Relaxed structures: Ba2MgWO6

In Ba2MgWO6, one W atom in 4 was replaced by Nb or Ta. All runs used one cell of 40 atoms, in which the atoms and the lattice relaxed.

Nb substituting for W in Ba2MgWO6 (Fm-3m), 1 in 4, relaxed in PBE (VASP):
{"group": "Pm-3m", "cell": {"a": 8.195}, "sites": [["Ba", "8g", 0.2483, 0.2483, 0.2483], ["Mg", "1b", 0.5, 0.5, 0.5], ["Mg", "3d", 0, 0, 0.5], ["Nb", "1a", 0, 0, 0], ["O", "6e", 0, 0, 0.245], ["O", "6f", 0.2381, 0.5, 0.5], ["O", "12h", 0, 0.2624, 0.5], ["W", "3c", 0, 0.5, 0.5]]}

Ta substituting for W in Ba2MgWO6 (Fm-3m), 1 in 4, relaxed in PBE (VASP):
{"group": "Pm-3m", "cell": {"a": 8.198}, "sites": [["Ba", "8g", 0.2487, 0.2487, 0.2487], ["Mg", "1b", 0.5, 0.5, 0.5], ["Mg", "3d", 0, 0, 0.5], ["O", "6e", 0, 0, 0.2453], ["O", "6f", 0.2381, 0.5, 0.5], ["O", "12h", 0, 0.2625, 0.5], ["Ta", "1a", 0, 0, 0], ["W", "3c", 0, 0.5, 0.5]]}
